Relaxed structures: CdZnBr4

In a sheet of CdZnBr4, every Cd atom was replaced by Ca or Hg. Each began in the structure of CdZnBr4, and the atoms and the in-plane lattice relaxed within its symmetry.

A sheet of CdZnBr4, relaxed in PBEsol (GPAW):
6
Lattice="6.6863 0 0 0 3.828 0 0 0 16.1189" pbc="T T F"
Br 2.11 0 6.524
Br 5.658 1.914 6.574
Zn 0 0 8.059
Cd 3.343 1.914 8.059
Br 1.028 1.914 9.545
Br 4.576 0 9.595

A sheet of CaZnBr4, relaxed in PBEsol (GPAW):
6
Lattice="6.9029 0 0 0 3.922 0 0 0 16.1655" pbc="T T F"
Br 2.103 0 6.526
Br 5.904 1.961 6.6
Zn 0 0 8.083
Ca 3.451 1.961 8.083
Br 4.8 0 9.64
Br 0.999 1.961 9.566

A sheet of HgZnBr4, held on the lattice of CdZnBr4, relaxed in PBEsol (GPAW):
6
Lattice="6.6863 0 0 0 3.828 0 0 0 16.1189" pbc="T T F"
Br 2.055 0 6.484
Br 5.673 1.914 6.557
Zn 0 0 8.059
Hg 3.343 1.914 8.059
Br 4.631 0 9.635
Br 1.013 1.914 9.562
